Relaxed structures: Mo4S2Se5Te

In Mo4S2Se5Te, one S atom in 6 (site 1 of 2) was replaced by N, P or Cl. All runs used one cell of 36 atoms, in which the atoms and the lattice relaxed.

Mo4S2Se5Te (P3m1), relaxed in r2SCAN+D3(BJ) (VASP):
{"group": "P3m1", "cell": {"a": 3.295, "c": 25.981}, "sites": [["Mo", "1a", 0, 0, 0.1254], ["Mo", "1a", 0, 0, 0.6224], ["Mo", "1b", "1/3", "2/3", 0.3817], ["Mo", "1b", "1/3", "2/3", 0.8739], ["S", "1b", "1/3", "2/3", 0.1832], ["S", "1b", "1/3", "2/3", 0.5645], ["Se", "1a", 0, 0, 0.445], ["Se", "1a", 0, 0, 0.8099], ["Se", "1a", 0, 0, 0.9378], ["Se", "1b", "1/3", "2/3", 0.0611], ["Se", "1b", "1/3", "2/3", 0.6867], ["Te", "1a", 0, 0, 0.3084]]}

Mo4S2Se5Te (P3m1), relaxed in PBE+D3(BJ) (VASP):
{"group": "P3m1", "cell": {"a": 3.271, "c": 25.383}, "sites": [["Mo", "1a", 0, 0, 0.3777], ["Mo", "1a", 0, 0, 0.8741], ["Mo", "1c", "2/3", "1/3", 0.1259], ["Mo", "1c", "2/3", "1/3", 0.6188], ["S", "1c", "2/3", "1/3", 0.4373], ["S", "1c", "2/3", "1/3", 0.8145], ["Se", "1a", 0, 0, 0.0598], ["Se", "1a", 0, 0, 0.1921], ["Se", "1a", 0, 0, 0.5533], ["Se", "1c", "2/3", "1/3", 0.3111], ["Se", "1c", "2/3", "1/3", 0.9407], ["Te", "1a", 0, 0, 0.6947]]}

N substituting for S (site 1 of 2) in Mo4S2Se5Te (P3m1), 1 in 6, relaxed in r2SCAN+D3(BJ) (VASP):
{"group": "P31m", "cell": {"a": 5.691, "c": 25.888}, "sites": [["Mo", "1a", 0, 0, 0.127], ["Mo", "1a", 0, 0, 0.617], ["Mo", "2b", "1/3", "2/3", 0.1268], ["Mo", "2b", "1/3", "2/3", 0.6169], ["Mo", "3c", 0, 0.3122, 0.3812], ["Mo", "3c", 0, 0.3333, 0.8746], ["N", "1a", 0, 0, 0.4175], ["S", "1a", 0, 0, 0.8164], ["S", "2b", "1/3", "2/3", 0.4382], ["S", "2b", "1/3", "2/3", 0.8165], ["Se", "1a", 0, 0, 0.3104], ["Se", "1a", 0, 0, 0.9393], ["Se", "2b", "1/3", "2/3", 0.3183], ["Se", "2b", "1/3", "2/3", 0.9393], ["Se", "3c", 0, 0.3329, 0.5531], ["Se", "3c", 0, 0.333, 0.0627], ["Se", "3c", 0, 0.3341, 0.1912], ["Te", "3c", 0, 0.3335, 0.6907]]}

N substituting for S (site 1 of 2) in Mo4S2Se5Te (P3m1), 1 in 6, relaxed in PBE+D3(BJ) (VASP):
{"group": "P31m", "cell": {"a": 5.646, "c": 25.321}, "sites": [["Mo", "1a", 0, 0, 0.1268], ["Mo", "1a", 0, 0, 0.6177], ["Mo", "2b", "1/3", "2/3", 0.1265], ["Mo", "2b", "1/3", "2/3", 0.6176], ["Mo", "3c", 0, 0.3138, 0.381], ["Mo", "3c", 0, 0.3333, 0.8742], ["N", "1a", 0, 0, 0.4186], ["S", "1a", 0, 0, 0.8143], ["S", "2b", "1/3", "2/3", 0.4395], ["S", "2b", "1/3", "2/3", 0.8143], ["Se", "1a", 0, 0, 0.3082], ["Se", "1a", 0, 0, 0.9411], ["Se", "2b", "1/3", "2/3", 0.3156], ["Se", "2b", "1/3", "2/3", 0.9412], ["Se", "3c", 0, 0.3329, 0.5518], ["Se", "3c", 0, 0.3329, 0.0602], ["Se", "3c", 0, 0.3343, 0.1932], ["Te", "3c", 0, 0.3335, 0.6942]]}

P substituting for S (site 1 of 2) in Mo4S2Se5Te (P3m1), 1 in 6, relaxed in r2SCAN+D3(BJ) (VASP):
{"group": "P31m", "cell": {"a": 5.72, "c": 25.752}, "sites": [["Mo", "1a", 0, 0, 0.127], ["Mo", "1a", 0, 0, 0.6159], ["Mo", "2b", "1/3", "2/3", 0.127], ["Mo", "2b", "1/3", "2/3", 0.6155], ["Mo", "3c", 0, 0.3333, 0.8741], ["Mo", "3c", 0, 0.3336, 0.38], ["P", "1a", 0, 0, 0.4377], ["S", "1a", 0, 0, 0.8159], ["S", "2b", "1/3", "2/3", 0.4374], ["S", "2b", "1/3", "2/3", 0.8159], ["Se", "1a", 0, 0, 0.3154], ["Se", "1a", 0, 0, 0.939], ["Se", "2b", "1/3", "2/3", 0.3147], ["Se", "2b", "1/3", "2/3", 0.939], ["Se", "3c", 0, 0.3316, 0.5521], ["Se", "3c", 0, 0.3333, 0.1915], ["Se", "3c", 0, 0.3333, 0.0627], ["Te", "3c", 0, 0.3338, 0.6896]]}

P substituting for S (site 1 of 2) in Mo4S2Se5Te (P3m1), 1 in 6, relaxed in PBE+D3(BJ) (VASP):
{"group": "P31m", "cell": {"a": 5.674, "c": 25.184}, "sites": [["Mo", "1a", 0, 0, 0.1268], ["Mo", "1a", 0, 0, 0.6166], ["Mo", "2b", "1/3", "2/3", 0.1268], ["Mo", "2b", "1/3", "2/3", 0.6161], ["Mo", "3c", 0, 0.3333, 0.8736], ["Mo", "3c", 0, 0.334, 0.3799], ["P", "1a", 0, 0, 0.4399], ["S", "1a", 0, 0, 0.8136], ["S", "2b", "1/3", "2/3", 0.439], ["S", "2b", "1/3", "2/3", 0.8136], ["Se", "1a", 0, 0, 0.3132], ["Se", "1a", 0, 0, 0.9407], ["Se", "2b", "1/3", "2/3", 0.3124], ["Se", "2b", "1/3", "2/3", 0.9407], ["Se", "3c", 0, 0.3309, 0.5505], ["Se", "3c", 0, 0.3332, 0.1935], ["Se", "3c", 0, 0.3334, 0.0603], ["Te", "3c", 0, 0.3339, 0.6928]]}

Cl substituting for S (site 1 of 2) in Mo4S2Se5Te (P3m1), 1 in 6, relaxed in r2SCAN+D3(BJ) (VASP):
{"group": "P31m", "cell": {"a": 5.722, "c": 25.906}, "sites": [["Cl", "1a", 0, 0, 0.4375], ["Mo", "1a", 0, 0, 0.1262], ["Mo", "1a", 0, 0, 0.6181], ["Mo", "2b", "1/3", "2/3", 0.1263], ["Mo", "2b", "1/3", "2/3", 0.6181], ["Mo", "3c", 0, 0.3334, 0.8745], ["Mo", "3c", 0, 0.3493, 0.3773], ["S", "1a", 0, 0, 0.8168], ["S", "2b", "1/3", "2/3", 0.4356], ["S", "2b", "1/3", "2/3", 0.8168], ["Se", "1a", 0, 0, 0.3157], ["Se", "1a", 0, 0, 0.9389], ["Se", "2b", "1/3", "2/3", 0.3113], ["Se", "2b", "1/3", "2/3", 0.9389], ["Se", "3c", 0, 0.333, 0.1903], ["Se", "3c", 0, 0.3336, 0.5548], ["Se", "3c", 0, 0.3336, 0.0623], ["Te", "3c", 0, 0.3334, 0.6916]]}

Cl substituting for S (site 1 of 2) in Mo4S2Se5Te (P3m1), 1 in 6, relaxed in PBE+D3(BJ) (VASP):
{"group": "P31m", "cell": {"a": 5.668, "c": 25.335}, "sites": [["Cl", "1a", 0, 0, 0.4393], ["Mo", "1a", 0, 0, 0.126], ["Mo", "1a", 0, 0, 0.6187], ["Mo", "2b", "1/3", "2/3", 0.1261], ["Mo", "2b", "1/3", "2/3", 0.6188], ["Mo", "3c", 0, 0.3332, 0.8743], ["Mo", "3c", 0, 0.3429, 0.377], ["S", "1a", 0, 0, 0.8146], ["S", "2b", "1/3", "2/3", 0.4369], ["S", "2b", "1/3", "2/3", 0.8147], ["Se", "1a", 0, 0, 0.3116], ["Se", "1a", 0, 0, 0.9412], ["Se", "2b", "1/3", "2/3", 0.309], ["Se", "2b", "1/3", "2/3", 0.9412], ["Se", "3c", 0, 0.333, 0.1925], ["Se", "3c", 0, 0.3334, 0.0598], ["Se", "3c", 0, 0.3339, 0.5532], ["Te", "3c", 0, 0.3333, 0.6949]]}
